Relaxed structures: MgLa2O4

In MgLa2O4, every La atom was replaced by Sc, Y or Lu. Each began in the structure of MgLa2O4, and the atoms and the lattice relaxed within its symmetry.

MgSc2O4 (Cmce), unstable to distortion according to a learned potential, relaxed in r2SCAN:
{"group": "Cmce", "cell": {"a": 5.471, "b": 11.017, "c": 5.301}, "sites": [["Mg", "4a", 0, 0, 0], ["O", "8e", 0.25, 0.0604, 0.75], ["O", "8f", 0, 0.1808, 0.148], ["Sc", "8f", 0, 0.1527, 0.5274]]}

MgLu2O4 (Cmce), held on the lattice of MgLa2O4, relaxed in HSE06:
{"group": "Cmce", "cell": {"a": 5.503, "b": 12.41, "c": 5.611}, "sites": [["Lu", "8f", 0, 0.152, 0.4807], ["Mg", "4a", 0, 0, 0], ["O", "8e", 0.25, 0.0549, 0.25], ["O", "8f", 0, 0.1842, 0.8682]]}

MgLu2O4 (Cmce), held on the lattice of MgLa2O4, relaxed in PBEsol:
{"group": "Cmce", "cell": {"a": 5.484, "b": 12.338, "c": 5.598}, "sites": [["Lu", "8f", 0, 0.1531, 0.4787], ["Mg", "4a", 0, 0, 0], ["O", "8e", 0.25, 0.057, 0.25], ["O", "8f", 0, 0.1833, 0.8666]]}

MgLu2O4 (Cmce), held on the lattice of MgLa2O4, relaxed in r2SCAN:
{"group": "Cmce", "cell": {"a": 5.51, "b": 12.471, "c": 5.601}, "sites": [["Lu", "8f", 0, 0.153, 0.4785], ["Mg", "4a", 0, 0, 0], ["O", "8e", 0.25, 0.0564, 0.25], ["O", "8f", 0, 0.1841, 0.8668]]}
